Relaxed structures: PdTe5

Biaxial strain was applied to PdTe5 in the (001) plane. Positive strain is tensile. The atoms and the rest of the lattice relaxed, so that the only stress is the imposed one.

PdTe5 (C2/m), relaxed in r2SCAN (VASP):
{"group": "C2/m", "cell": {"a": 7.972, "b": 4.104, "c": 10.974, "beta": 93.23}, "sites": [["Pd", "2a", 0, 0, 0], ["Te", "2c", 0, 0, 0.5], ["Te", "4i", 0.1204, 0.5, 0.3216], ["Te", "4i", 0.1308, 0.5, 0.8786]]}

PdTe5 (C2/m), -2% biaxial strain in the (001) plane, relaxed in r2SCAN (VASP):
{"group": "C2/m", "cell": {"a": 7.813, "b": 4.022, "c": 11.164, "beta": 93.47}, "sites": [["Pd", "2a", 0, 0, 0], ["Te", "2c", 0, 0, 0.5], ["Te", "4i", 0.1214, 0.5, 0.3222], ["Te", "4i", 0.136, 0.5, 0.8788]]}

PdTe5 (C2/m), -2% biaxial strain in the (001) plane, relaxed in PBEsol (VASP) (doubtful: it relaxed to a cell whose proportions differ from the given one's by over 8%):
{"group": "C2/m", "cell": {"a": 7.21, "b": 4.031, "c": 11.13, "beta": 91.39}, "sites": [["Pd", "2a", 0, 0, 0], ["Te", "2c", 0, 0, 0.5], ["Te", "4i", 0.1486, 0.5, 0.3235], ["Te", "4i", 0.1566, 0.5, 0.8797]]}

PdTe5 (C2/m), -1% biaxial strain in the (001) plane, relaxed in r2SCAN (VASP):
{"group": "C2/m", "cell": {"a": 7.892, "b": 4.063, "c": 11.067, "beta": 93.32}, "sites": [["Pd", "2a", 0, 0, 0], ["Te", "2c", 0, 0, 0.5], ["Te", "4i", 0.1211, 0.5, 0.3219], ["Te", "4i", 0.1333, 0.5, 0.8787]]}

PdTe5 (C2/m), -1% biaxial strain in the (001) plane, relaxed in PBEsol (VASP) (doubtful: it relaxed to a cell whose proportions differ from the given one's by over 8%):
{"group": "C2/m", "cell": {"a": 7.284, "b": 4.072, "c": 11.003, "beta": 91.35}, "sites": [["Pd", "2a", 0, 0, 0], ["Te", "2c", 0, 0, 0.5], ["Te", "4i", 0.1446, 0.5, 0.323], ["Te", "4i", 0.1542, 0.5, 0.8801]]}

PdTe5 (C2/m), +1% biaxial strain in the (001) plane, relaxed in r2SCAN (VASP):
{"group": "C2/m", "cell": {"a": 8.051, "b": 4.146, "c": 10.883, "beta": 93.1}, "sites": [["Pd", "2a", 0, 0, 0], ["Te", "2c", 0, 0, 0.5], ["Te", "4i", 0.1198, 0.5, 0.3213], ["Te", "4i", 0.1287, 0.5, 0.8786]]}

PdTe5 (C2/m), +1% biaxial strain in the (001) plane, relaxed in PBEsol (VASP) (doubtful: it relaxed to a cell whose proportions differ from the given one's by over 8%):
{"group": "C2/m", "cell": {"a": 7.431, "b": 4.154, "c": 10.765, "beta": 91.34}, "sites": [["Pd", "2a", 0, 0, 0], ["Te", "2c", 0, 0, 0.5], ["Te", "4i", 0.1408, 0.5, 0.3225], ["Te", "4i", 0.1513, 0.5, 0.8811]]}

PdTe5 (C2/m), +2% biaxial strain in the (001) plane, relaxed in r2SCAN (VASP):
{"group": "C2/m", "cell": {"a": 8.131, "b": 4.187, "c": 10.793, "beta": 93.02}, "sites": [["Pd", "2a", 0, 0, 0], ["Te", "2c", 0, 0, 0.5], ["Te", "4i", 0.1193, 0.5, 0.3212], ["Te", "4i", 0.1268, 0.5, 0.8787]]}

PdTe5 (C2/m), +2% biaxial strain in the (001) plane, relaxed in PBEsol (VASP) (doubtful: it relaxed to a cell whose proportions differ from the given one's by over 8%):
{"group": "C2/m", "cell": {"a": 7.505, "b": 4.195, "c": 10.653, "beta": 91.36}, "sites": [["Pd", "2a", 0, 0, 0], ["Te", "2c", 0, 0, 0.5], ["Te", "4i", 0.1395, 0.5, 0.3222], ["Te", "4i", 0.15, 0.5, 0.8816]]}

PdTe5 (C2/m), +2% biaxial strain in the (001) plane, other dimensions held, relaxed in r2SCAN (VASP):
{"group": "C2/m", "cell": {"a": 8.131, "b": 4.187, "c": 10.975, "beta": 93.26}, "sites": [["Pd", "2a", 0, 0, 0], ["Te", "2c", 0, 0, 0.5], ["Te", "4i", 0.1162, 0.5, 0.3221], ["Te", "4i", 0.1245, 0.5, 0.8792]]}

PdTe5 (C2/m), +2% biaxial strain in the (001) plane, other dimensions held, relaxed in PBEsol (VASP) (doubtful: it relaxed to a cell whose proportions differ from the given one's by over 8%):
{"group": "C2/m", "cell": {"a": 7.505, "b": 4.195, "c": 10.882, "beta": 91.38}, "sites": [["Pd", "2a", 0, 0, 0], ["Te", "2c", 0, 0, 0.5], ["Te", "4i", 0.1352, 0.5, 0.3229], ["Te", "4i", 0.148, 0.5, 0.8823]]}
